BaSr3F4Cl4 (I4mm)

BaSr3F4Cl4 was derived from SrFCl (P4/nmm) by replacing 25% of the Sr by Ba in an ordered pattern.

We optimised the atoms and lattice with plane-wave PBE in VASP, keeping the symmetry. For comparison we relaxed it with the machine-learned potential SevenNet-l3i5.

Computing times, on virtual CPUs of a shared server
Method | k-points | One run
PBE (VASP) | 4×4×4 | 5.4 min on 1 CPU
SevenNet-l3i5 | n/a | under 1 s on 1 CPU
One run is the wall time to compute the 12-atom cell from scratch, at fixed geometry with those k-points, plus any analysis of its bands, orbitals and charges, which differs between methods.

Property | Method and value
Band gap (eV) | PBE gives 5.76
Formation energy (eV/atom) | PBE gives −3.261, SevenNet-l3i5 gives −3.287
Volume per atom (Å³) | PBE gives 21.37, SevenNet-l3i5 gives 21.46
Mean static permittivity | PBE gives 10.5
Bulk modulus (GPa) | PBE gives 45, SevenNet-l3i5 gives 44
Harmonic-mean electron mass (m_e) | PBE gives 0.592
Harmonic-mean hole mass (m_e) | PBE gives 2.10
Long-wavelength refractive index | PBE gives 1.70
Shear modulus (GPa) | PBE gives 21, SevenNet-l3i5 gives 20
Debye temperature from elasticity (K) | PBE gives 272, SevenNet-l3i5 gives 266

In PBE the gap is direct in this ordered cell; the valence edge is mainly Cl p; the conduction edge is mainly Sr d and Ba d. GLLB-SC in the program GPAW has no result, as it didn't converge within the allowed steps.

At 0 K, PBE finds no imaginary vibration at the zone centre. Its PBE energy of mixing from SrFCl and BaFCl in the P4/nmm structure is +9 meV/atom.

{"space_group": "I4mm (No. 107)", "abc_angstrom": [6.001, 6.001, 14.245], "angles": [90, 90, 90], "sites": [["F", "8c", 0.2443, 0.2443, 0.2526], ["Cl", "4b", 0, 0.5, 0.0697], ["Cl", "2a", 0, 0, 0.4238], ["Cl", "2a", 0, 0, 0.9276], ["Ba", "2a", 0, 0, 0.6449], ["Sr", "2a", 0, 0, 0.1534], ["Sr", "4b", 0, 0.5, 0.3503]]}